As4Sb4TeSe5 (P2/m)

As4Sb4TeSe5 was derived from Bi2Sb2Te3 (R-3m) by replacing Bi by As, then replacing 83.3% of the Te by Se in an ordered pattern.

Our DFT code relaxed the cell in rVV10, with our DFT code's soft PAW datasets, plane waves to 420 eV, Gaussian smearing of 0.1 eV. A copy was also relaxed with r2SCAN+rVV10 (VASP).

Computing times, on virtual CPUs of a shared AMD EPYC server
Method | k-points | One run
rVV10 (our DFT code) | 7×4×2 | 84 s on 1 CPU
mBEEF (VASP) | 7×4×2 | not given
r2SCAN+rVV10 (VASP) | 7×4×2 | not given
HSE06 (our DFT code) | 7×4×2 | 79 s on 6 CPUs
One run is the wall time to compute the 14-atom cell from scratch, at fixed geometry with those k-points, plus any analysis of its bands, orbitals and charges, which differs between methods.

The geometry comes from the rVV10 functional, which tends to make lattice constants too large, by up to about 3%.

The crystal is monoclinic (P2/m). Its primitive cell in POSCAR format:
As4Sb4TeSe5
1.0
-2.04 -3.5334 0
-6.0932 3.5179 0.0173
2.0593 -1.1889 -13.3197
Sb Se Te As
4 5 1 4
Direct
0 0.7257 0.1583
0.5 0.2094 0.1497
0 0.2743 0.8417
0.5 0.7906 0.8503
0 0 0
0.5 0.0712 0.721
0 0.5785 0.7311
0.5 0.9288 0.279
0 0.4215 0.2689
0.5 0.5 0
0 0.848 0.5464
0.5 0.351 0.5482
0 0.152 0.4536
0.5 0.649 0.4518

Formation energy (eV/atom): rVV10 gives −0.116, r2SCAN+rVV10 gives −0.114
Volume per atom (Å³): rVV10 gives 27.30, r2SCAN+rVV10 gives 26.01

It has no band gap in rVV10.

Its rVV10 energy of mixing from As2Sb2Te3 and As2Sb2Se3 in the R-3m structure is +15 meV/atom.